Relaxed structures: YbBiSb

Films of YbBiSb with (010) faces were cut to different thicknesses. Each has the bulk's composition, and bare surfaces. Indices refer to the conventional cell of the ordered crystal (Amm2). The in-plane lattice was held at the bulk's, and all atoms relaxed.

The (010) surface of YbBiSb (Amm2), 6.9 Å film, relaxed in PBE:
18
Lattice="4.5452 0 0 0 16.6748 0 0 0 17.5733" pbc="T T F"
Bi 2.273 0.985 6.299
Bi 0 4.012 6.403
Yb 0 10.228 6.486
Sb 2.273 12.506 6.464
Sb 0 15.682 6.546
Yb 2.273 6.435 6.809
Yb 0 1.632 8.787
Sb 2.273 3.999 8.787
Sb 0 7.456 8.787
Bi 2.273 9.723 8.787
Bi 0 12.53 8.787
Yb 2.273 15.039 8.787
Yb 2.273 6.435 10.765
Sb 0 15.682 11.027
Yb 0 10.228 11.087
Sb 2.273 12.506 11.109
Bi 0 4.012 11.17
Bi 2.273 0.985 11.275

The (010) surface of YbBiSb (Amm2), 9.1 Å film, relaxed in PBE:
24
Lattice="4.5452 0 0 0 16.6748 0 0 0 19.86" pbc="T T F"
Bi 2.273 0.908 6.279
Bi 0 4.071 6.433
Sb 0 15.601 6.523
Yb 0 10.104 6.595
Sb 2.273 12.583 6.682
Yb 2.273 6.678 6.763
Sb 2.273 4.163 8.547
Yb 0 1.605 8.667
Sb 0 7.334 8.847
Bi 0 12.416 8.816
Yb 2.273 15.032 8.819
Bi 2.273 9.555 8.868
Bi 2.273 1.218 10.992
Bi 0 4.079 11.044
Yb 2.273 6.694 11.041
Sb 0 15.672 11.013
Yb 0 9.942 11.193
Sb 2.273 12.501 11.313
Yb 2.273 15.015 13.097
Sb 2.273 4.245 13.178
Yb 0 1.767 13.265
Sb 0 7.263 13.337
Bi 0 12.408 13.427
Bi 2.273 9.245 13.581
